Computed properties of RhAuCd2In2 (P4mm)

RhAuCd2In2 was built from RhAuIn4 (P4/mmm) by making a 1 + 1 superlattice of In and Cd (001) planes.

Structure relaxed by r2SCAN in our DFT code. Relaxed separately: the hybrid HSE06 (our DFT code), PBEsol (our DFT code) and the machine-learned potential PET-MAD-S 1.6.

Computing times, on virtual CPUs of a shared Intel Xeon server
Method | k-points | One run
r2SCAN (our DFT code) | 9×9×6 | 2.4 min on 1 CPU
r2SCAN (GPAW) | 9×9×6 | not given
PBEsol (our DFT code) | 9×9×6 | 1.7 min on 1 CPU
r2SCAN+SOC (our DFT code) | 9×9×6 | 2.3 min on 2 CPUs
r2SCAN-L (VASP) | 9×9×6 | not given
HSE06 (our DFT code) | 9×9×6 | 94 s on 8 CPUs
PET-MAD-S 1.6 | n/a | under 1 s on 1 CPU
PBEsol+DMFT (w2dynamics) | 8×8×6 | not given
One run is the wall time to compute the 6-atom cell from scratch, at fixed geometry with those k-points, plus any analysis of its bands, orbitals and charges, which differs between methods. DMFT's k-points and times are for primitive cells, which can have fewer atoms, and one run covers its bands and all the iterations of its loop.

HSE06 tends to make a metal's bands too wide and its moments too large, so a GGA is often nearer to measurement. The density of states is a broadened average over interpolated bands, and can be 20% or more from the value at the Fermi level itself.

The crystal is tetragonal, P4mm (No. 99), with a = 4.494 Å, c = 6.583 Å. Its sites are Rh 1a (0, 0, 0.987); Cd 2c (0, 1/2, 0.238); In 2c (0, 1/2, 0.766); Au 1b (1/2, 1/2, 0.504).

Property | r2SCAN | HSE06 | PBEsol | PET-MAD-S 1.6
Formation energy (eV/atom) | −0.243 | −0.250 | −0.160 | −0.243
Volume per atom (Å³) | 22.15 | 22.37 | 21.67 | 22.46
Bulk modulus (GPa) | n/a | n/a | 86 | 76
Density of states within 0.4 eV of E_F (states/eV per atom) | 0.47 | 0.42 | 0.48 | n/a
Shear modulus (GPa) | n/a | n/a | 16 | 11
Debye temperature from elasticity (K) | n/a | n/a | 158 | 132

It has no band gap in r2SCAN. It has none in HSE06 either. Dynamical mean-field theory (PBEsol+DMFT in w2dynamics; U = 4.5 eV and J = 0.67 eV on Rh d) describes the paramagnet at 600 K. Such results depend on U and J. The paramagnet is a Fermi liquid. It has a mass enhancement of 1.0 and no large unscreened d moment.

At 0 K, PBEsol finds no imaginary vibration at the zone centre.